Relaxed structures: BaCa3Se4

The Ca and Ba atoms of BaCa3Se4 were arranged in different patterns on the sites that they share. All patterns used one cell of 16 atoms with 8 of these sites, and the atoms and the lattice relaxed.

BaCa3Se4 (P4/mmm), relaxed in HSE06 (VASP):
{"group": "P4/mmm", "cell": {"a": 4.371, "c": 12.229}, "sites": [["Ba", "1a", 0, 0, 0], ["Ca", "1b", 0, 0, 0.5], ["Ca", "2h", 0.5, 0.5, 0.259], ["Se", "1c", 0.5, 0.5, 0], ["Se", "1d", 0.5, 0.5, 0.5], ["Se", "2g", 0, 0, 0.2622]]}

BaCa3Se4 (P4/mmm), relaxed in PBEsol (GPAW):
{"group": "P4/mmm", "cell": {"a": 4.328, "c": 12.095}, "sites": [["Ba", "1a", 0, 0, 0], ["Ca", "1b", 0, 0, 0.5], ["Ca", "2h", 0.5, 0.5, 0.2586], ["Se", "1c", 0.5, 0.5, 0], ["Se", "1d", 0.5, 0.5, 0.5], ["Se", "2g", 0, 0, 0.2624]]}

BaCa3Se4 (I4/mmm), relaxed in PBEsol (GPAW):
{"group": "I4/mmm", "cell": {"a": 6.114, "c": 24.186}, "sites": [["Ba", "4e", 0, 0, 0.1287], ["Ca", "4c", 0, 0.5, 0], ["Ca", "4d", 0, 0.5, 0.25], ["Ca", "4e", 0, 0, 0.3786], ["Se", "2a", 0, 0, 0], ["Se", "2b", 0, 0, 0.5], ["Se", "4e", 0, 0, 0.2594], ["Se", "8g", 0, 0.5, 0.1244]]}

BaCa3Se4 (I4/mmm), relaxed in r2SCAN (VASP):
{"group": "I4/mmm", "cell": {"a": 6.18, "c": 24.466}, "sites": [["Ba", "4e", 0, 0, 0.1284], ["Ca", "4c", 0, 0.5, 0], ["Ca", "4d", 0, 0.5, 0.25], ["Ca", "4e", 0, 0, 0.3783], ["Se", "2a", 0, 0, 0], ["Se", "2b", 0, 0, 0.5], ["Se", "4e", 0, 0, 0.259], ["Se", "8g", 0, 0.5, 0.1244]]}

BaCa3Se4 (Imma), relaxed in PBEsol (GPAW):
{"group": "Imma", "cell": {"a": 6.113, "b": 6.123, "c": 24.116}, "sites": [["Ba", "4e", 0, 0.25, 0.8133], ["Ca", "4e", 0, 0.25, 0.0632], ["Ca", "4e", 0, 0.25, 0.315], ["Ca", "4e", 0, 0.25, 0.558], ["Se", "4e", 0, 0.25, 0.1896], ["Se", "4e", 0, 0.25, 0.4365], ["Se", "4e", 0, 0.25, 0.6784], ["Se", "4e", 0, 0.25, 0.9443]]}

BaCa3Se4 (Imma), relaxed in r2SCAN (VASP):
{"group": "Imma", "cell": {"a": 6.178, "b": 6.188, "c": 24.402}, "sites": [["Ba", "4e", 0, 0.25, 0.6866], ["Ca", "4e", 0, 0.25, 0.1849], ["Ca", "4e", 0, 0.25, 0.4372], ["Ca", "4e", 0, 0.25, 0.9419], ["Se", "4e", 0, 0.25, 0.0634], ["Se", "4e", 0, 0.25, 0.3106], ["Se", "4e", 0, 0.25, 0.5558], ["Se", "4e", 0, 0.25, 0.8214]]}
